Crystal record: CdPtAu6 (I4/mmm)

This crystal was built from MgPtAu6 (I4/mmm) by replacing Mg by Cd.

The geometry is from r2SCAN (VASP, 450 eV cutoff) under symmetry constraints. Values from PBEsol (VASP), the machine-learned potential MACE-MPA-0 and MS0 (VASP) follow a separate relaxation.

Computing times, on virtual CPUs of a shared AMD EPYC server
Method | k-points | One run
r2SCAN (VASP) | 9×9×9 | 4.9 min on 2 CPUs
PBEsol (VASP) | 9×9×9 | 3.3 min on 1 CPU
r2SCAN+rVV10 (VASP) | 9×9×9 | 6.2 min on 2 CPUs
MS0 (VASP) | 9×9×9 | 4.4 min on 2 CPUs
MACE-MPA-0 | n/a | under 1 s on 1 CPU
One run is the wall time to compute the 8-atom cell from scratch, at fixed geometry with those k-points, plus any analysis of its bands, orbitals and charges, which differs between methods.

MS0 is the first meta-GGA “made simple”. The density of states is a broadened average over interpolated bands, and can be 20% or more from the value at the Fermi level itself.

Tetragonal, I4/mmm (No. 139), with a = 4.114 Å, c = 16.533 Å
Cd 2a (0, 0, 0)
Pt 2b (0, 0, 1/2)
Au 4e (0, 0, 0.2531), 8g (0, 1/2, 0.1237)

At 0 K, MACE-MPA-0 finds no imaginary vibration in a supercell of 32 atoms.

Property | Method and value
Formation energy (eV/atom) | r2SCAN gives −0.091, PBEsol gives −0.071, MACE-MPA-0 gives −0.075, MS0 gives −0.065
Volume per atom (Å³) | r2SCAN gives 17.49, PBEsol gives 16.95, MACE-MPA-0 gives 17.98, MS0 gives 16.78
Bulk modulus (GPa) | r2SCAN gives 153, PBEsol gives 173, MACE-MPA-0 gives 133
Density of states at E_F (states/eV per atom) | r2SCAN gives 0.30, PBEsol gives 0.32, MS0 gives 0.32
Shear modulus (GPa) | r2SCAN gives 21, MACE-MPA-0 gives 25
Debye temperature from elasticity (K) | r2SCAN gives 142, MACE-MPA-0 gives 154

It has no band gap in r2SCAN.